Relaxed structures: SnZn4Se5

In SnZn4Se5, every Se atom was replaced by S or Te. Each began in the structure of SnZn4Se5, and the atoms and the lattice relaxed within its symmetry.

SnZn4Se5 (Imm2), relaxed in HSE06:
{"group": "Imm2", "cell": {"a": 4.059, "b": 21.792, "c": 5.781}, "sites": [["Se", "2b", 0, 0.5, 0.1688], ["Se", "4d", 0, 0.1182, 0.2633], ["Se", "4d", 0, 0.3, 0.2656], ["Sn", "2a", 0, 0, 0.0055], ["Zn", "4d", 0, 0.2087, 0.0111], ["Zn", "4d", 0, 0.389, 0.9979]]}

SnZn4S5 (Imm2), relaxed in PBEsol:
{"group": "Imm2", "cell": {"a": 3.819, "b": 20.506, "c": 5.427}, "sites": [["S", "2b", 0, 0.5, 0.8372], ["S", "4d", 0, 0.12, 0.7342], ["S", "4d", 0, 0.3002, 0.7361], ["Sn", "2a", 0, 0, 0.9857], ["Zn", "4d", 0, 0.2093, 0.9922], ["Zn", "4d", 0, 0.39, 0.0011]]}

SnZn4S5 (Imm2), relaxed in r2SCAN:
{"group": "Imm2", "cell": {"a": 3.841, "b": 20.684, "c": 5.469}, "sites": [["S", "2b", 0, 0.5, 0.8372], ["S", "4d", 0, 0.1202, 0.7337], ["S", "4d", 0, 0.3, 0.7351], ["Sn", "2a", 0, 0, 0.9902], ["Zn", "4d", 0, 0.2091, 0.9907], ["Zn", "4d", 0, 0.3891, 0.0018]]}

SnZn4Te5 (Imm2), relaxed in HSE06:
{"group": "Imm2", "cell": {"a": 4.365, "b": 23.377, "c": 6.232}, "sites": [["Sn", "2a", 0, 0, 0.9935], ["Te", "2b", 0, 0.5, 0.8255], ["Te", "4d", 0, 0.1172, 0.7388], ["Te", "4d", 0, 0.3002, 0.7353], ["Zn", "4d", 0, 0.2087, 0.9899], ["Zn", "4d", 0, 0.39, 0.0015]]}

SnZn4S5 (Imm2), held on the lattice of SnZn4Se5, relaxed in HSE06:
{"group": "Imm2", "cell": {"a": 4.059, "b": 21.792, "c": 5.781}, "sites": [["S", "2b", 0, 0.5, 0.1751], ["S", "4d", 0, 0.1213, 0.2725], ["S", "4d", 0, 0.2971, 0.2712], ["Sn", "2a", 0, 0, 0.9784], ["Zn", "4d", 0, 0.207, 0.0171], ["Zn", "4d", 0, 0.3783, 0.9875]]}

SnZn4S5 (Imm2), held on the lattice of SnZn4Se5, relaxed in PBEsol:
{"group": "Imm2", "cell": {"a": 4.012, "b": 21.527, "c": 5.697}, "sites": [["S", "2b", 0, 0.5, 0.1675], ["S", "4d", 0, 0.1202, 0.2708], ["S", "4d", 0, 0.2978, 0.2696], ["Sn", "2a", 0, 0, 0.9871], ["Zn", "4d", 0, 0.2073, 0.0156], ["Zn", "4d", 0, 0.3823, 0.9917]]}

SnZn4S5 (Imm2), held on the lattice of SnZn4Se5, relaxed in r2SCAN:
{"group": "Imm2", "cell": {"a": 4.033, "b": 21.717, "c": 5.737}, "sites": [["S", "2b", 0, 0.5, 0.831], ["S", "4d", 0, 0.1216, 0.7274], ["S", "4d", 0, 0.2973, 0.7284], ["Sn", "2a", 0, 0, 0.0196], ["Zn", "4d", 0, 0.2074, 0.9828], ["Zn", "4d", 0, 0.3792, 0.0111]]}
